Orthorhombic BaSrFe4P3Br3 from first principles

BaSrFe4P3Br3 was modelled from Ba2Fe4P3Br3 (Amm2; itself made from BaFe2S3 by substitution) by replacing 50% of the Ba by Sr in an ordered pattern.

How was it computed?
VASP relaxed the cell in PBEsol, with PBE PAW potentials (P, Fe, Br, Sr_sv, Ba_sv_GW), a 520 eV cutoff, Gaussian smearing of 0.1 eV. A copy was also relaxed with the machine-learned potential PET-OMat-S.

Computing times, on virtual CPUs of a shared server
Method | k-points | One run
PBEsol (VASP) | 6×5×5 | 2.9 min on 16 CPUs
r2SCAN (VASP) | 6×5×5 | 6.1 min on 16 CPUs
PET-OMat-S | n/a | under 1 s on 1 CPU
One run is the wall time to compute the 12-atom cell from scratch, at fixed geometry with those k-points, plus any analysis of its bands, orbitals and charges, which differs between methods.

The formation energy's elemental references include the Br2 molecule and orthorhombic P. Bulk BaSrFe4P3Br3 was computed with parallel spins. At its relaxed geometry under PBEsol, one antiparallel start ends about 145 meV per magnetic atom higher, and no other order was tried.

Where are the atoms?
data_BaSrFe4P3Br3
_symmetry_space_group_name_H-M 'Amm2'
_symmetry_Int_Tables_number 38
_cell_length_a 5.161
_cell_length_b 7.62
_cell_length_c 12.975
_cell_angle_alpha 90
_cell_angle_beta 90
_cell_angle_gamma 90
loop_
_atom_site_label
_atom_site_fract_x
_atom_site_fract_y
_atom_site_fract_z
P1 0 0.3501 0.1044
P2 0.5 0 0.1285
Fe1 0.2506 0.1605 0.0215
Br1 0.5 0.2193 0.3679
Br2 0 0 0.8812
Sr1 0.5 0 0.69
Ba1 0 0 0.2697

What does the calculation predict?
Property | PBEsol | PET-OMat-S
Formation energy (eV/atom) | −0.650 | −0.628
Spin moment per atom (μB) | 0.83 | n/a
Volume per atom (Å³) | 21.26 | 22.85
Bulk modulus (GPa) | n/a | 35

It has no band gap in PBEsol, and the states at the Fermi level are mainly Fe d.

What is known of its stability?
At 0 K, PET-OMat-S finds no imaginary vibration in a supercell of 24 atoms. Its PBEsol energy of mixing from Ba2Fe4P3Br3 and Sr2Fe4P3Br3 in the Amm2 structure is −14 meV/atom.